Orthorhombic AgPb2Sn2 from first principles

This crystal was built from AuPb2Sn2 (Cc; itself made from AuSn4 by substitution) by replacing Au by Ag.

r2SCAN: meta-GGA DFT (VASP), gave the structure
PBEsol: plane-wave DFT (VASP), relaxed for itself
PET-OMAD-S: machine-learned potential, relaxed for itself

Computing times, on virtual CPUs of a shared Intel Xeon server
Method | k-points | One run
r2SCAN (VASP) | 6×6×5 | not given
r2SCAN (GPAW) | 6×6×5 | 14 min on 8 CPUs
PBEsol (VASP) | 6×6×5 | not given
LAK (VASP) | 6×6×5 | not given
PET-OMAD-S | n/a | under 1 s on 1 CPU
One run is the wall time to compute the 10-atom cell from scratch, at fixed geometry with those k-points, plus any analysis of its bands, orbitals and charges, which differs between methods.

A machine-learned potential finds that this structure, once disturbed, distorts and gains at least 15 meV per atom. Relaxed with r2SCAN (GPAW) in place of r2SCAN (VASP), this cell has proportions that differ by 5%, so its geometry is uncertain. The density of states is a broadened average over interpolated bands, and can be 20% or more from the value at the Fermi level itself.

Formation energy (eV/atom): r2SCAN gives 0.101, PBEsol gives 0.028, PET-OMAD-S gives 0.033
Volume per atom (Å³): r2SCAN gives 27.57, PBEsol gives 26.61, PET-OMAD-S gives 26.61
Density of states at E_F (states/eV per atom): r2SCAN gives 0.52, PBEsol gives 0.49

It has no band gap in r2SCAN, and the states at the Fermi level are mainly Pb p and Sn p.

At 0 K, PET-OMAD-S finds almost no stiffness against one strain. In r2SCAN it is unstable against its elements.

The crystal is orthorhombic (Ccc2). Its primitive cell in POSCAR format:
AgPb2Sn2
1.0
3.6611 5.992 0
7.0219 0.0275 0
0 0 -6.5688
Sn Ag Pb
4 2 4
Direct
0.3107 0.4321 0.8283
0.4321 0.3107 0.3283
0.5518 0.6732 0.3283
0.6732 0.5518 0.8283
0.492 0.992 0.0174
0.992 0.492 0.5174
0.9705 0.7754 0.163
0.7754 0.9705 0.663
0.2086 0.0135 0.663
0.0135 0.2086 0.163